Computed properties of Hf4Zr2C3N3 (C2/m)

This crystal was derived from Zr2CN (C2/m; itself made from ZrN by substitution) by replacing 66.7% of the Zr by Hf in an ordered pattern.

LDA: plane-wave DFT (VASP), gave the structure
MACE-MPA-0: machine-learned potential, relaxed for itself

Computing times, on virtual CPUs of a shared server
Method | k-points | One run
LDA (VASP) | 10×10×5 | 1.8 min on 8 CPUs
r2SCAN (VASP) | 10×10×5 | 4.9 min on 12 CPUs
MACE-MPA-0 | n/a | under 1 s on 1 CPU
One run is the wall time to compute the 12-atom cell from scratch, at fixed geometry with those k-points, plus any analysis of its bands, orbitals and charges, which differs between methods.

The density of states is a broadened average over interpolated bands, and can be 20% or more from the value at the Fermi level itself. The formation energy's elemental references include diamond-cubic C.

data_Hf4Zr2C3N3
_symmetry_space_group_name_H-M 'C2/m'
_symmetry_Int_Tables_number 12
_cell_length_a 12.096
_cell_length_b 3.175
_cell_length_c 7.694
_cell_angle_alpha 90
_cell_angle_beta 107.59
_cell_angle_gamma 90
loop_
_atom_site_label
_atom_site_fract_x
_atom_site_fract_y
_atom_site_fract_z
C1 0 0 0
C2 0.1644 0 0.8282
N1 0.3315 0 0.662
N2 0 0.5 0.5
Hf1 0.6402 0 0.0288
Hf2 0.3092 0 0.3601
Zr1 0.0319 0 0.3072

Property | Method and value
Formation energy (eV/atom) | LDA gives −1.488, MACE-MPA-0 gives −1.319
Volume per atom (Å³) | LDA gives 11.74, MACE-MPA-0 gives 12.27
Bulk modulus (GPa) | MACE-MPA-0 gives 258
Density of states within 0.4 eV of E_F (states/eV per atom) | LDA gives 0.28

It has no band gap in LDA, and the states at the Fermi level are mainly Hf d, Zr d and C p.

At 0 K, MACE-MPA-0 finds no imaginary vibration in a supercell of 24 atoms.